Relaxed structures: Ga4AlP3As2

The amount of Ge in Ga4AlP3As2 was varied, by putting it in place of one Ga atom (next to 1 As and 3 P) in cells of 20 and 10 atoms. In each cell the atoms and the lattice relaxed.

Ge substituting for Ga (next to 1 As and 3 P) in Ga4AlP3As2 (Imm2), 12.5% Ge, relaxed in PBE (VASP):
20
Lattice="-3.9948 -0.008 -5.5896 -4.0031 0.0079 5.5955 2.0016 9.9492 -2.7837" pbc="T T T"
P -1.985 8.022 -6.987
Ga -3.997 3.902 -5.515
P -3.935 1.906 -4.199
As -3.99 6.002 -4.189
P -3.996 9.931 -4.18
P 0.001 9.942 -4.156
Ga -2 1.911 -2.799
Al -2.004 9.943 -2.82
Ga -2.001 6.043 -2.726
Ga -5.99 6.062 -2.744
As -2 3.947 -1.378
As -5.996 3.975 -1.371
P -2.01 8.026 -1.39
Ga 0.002 8.026 -0.058
Ga -4.001 8.034 -0.023
Ga -3.993 3.909 0.08
P -4.063 1.914 1.4
As -4.007 6.006 1.416
Ge -1.998 1.933 2.729
Al -1.994 9.952 2.77

Ge substituting for Ga (next to 1 As and 3 P) in Ga4AlP3As2 (Imm2), 25% Ge, relaxed in PBE (VASP):
10
Lattice="-3.9868 0.0002 0.0002 0.0003 -0.0689 -5.6376 1.9938 -9.9255 2.695" pbc="T T T"
P 0 -1.982 -4.276
Ga -1.993 -1.955 -2.921
Ga -1.993 -6.049 -2.774
P -1.993 -8.112 -1.557
As -1.993 -3.96 -1.437
P -1.993 -0.058 -1.428
Ge 0.001 -8.017 -0.154
Al 0 -0.013 -0.07
Ga 0 -3.89 0.024
As 0 -5.958 1.413
